Relaxed structures: TaW2Mo2

Shear strain was applied to TaW2Mo2 between [010] and [100]. The strain is the decrease of the right angle between them, in hundredths of a radian. Indices refer to the conventional cell of the ordered crystal (Cm). On the tetragonal axes of the simpler crystal in which Mo and W aren't told apart, [010] is of the type <001> and [100] is of the type <110>. Only the atoms relaxed in the strained cells.

TaW2Mo2 (Cm), relaxed in PBE (CP2K):
{"group": "Cm", "cell": {"a": 10.106, "b": 3.193, "c": 7.148, "beta": 134.98}, "sites": [["Mo", "2a", 0.1009, 0.5, 0.404], ["Mo", "2a", 0.3023, 0.5, 0.201], ["Ta", "2a", 0.0017, 0, 0.0019], ["W", "2a", 0.1965, 0, 0.7971], ["W", "2a", 0.3987, 0, 0.596]]}

TaW2Mo2 (Cm), +1.12% shear strain between [010] and [100], relaxed in PBEsol (VASP):
5
Lattice="-3.1651 -0.0177 0 1.5826 0.0093 -5.0108 1.5545 -4.9995 0" pbc="T T T"
W -0.011 -2.021 -3.995
W 1.56 -3.992 -2.985
Mo -1.588 -1.024 -2.021
Mo -0.018 -2.986 -1.009
Ta 1.554 -4.993 -0.011

TaW2Mo2 (Cm), +1.12% shear strain between [010] and [100], relaxed in PBE (CP2K):
5
Lattice="-3.1927 -0.0179 0 1.5964 0.0096 -5.0562 1.5681 -5.0443 0.0002" pbc="T T T"
W -0.011 -2.042 -4.03
W 1.574 -4.027 -3.013
Mo -1.602 -1.031 -2.043
Mo -0.018 -3.013 -1.016
Ta 1.568 -5.037 -0.01
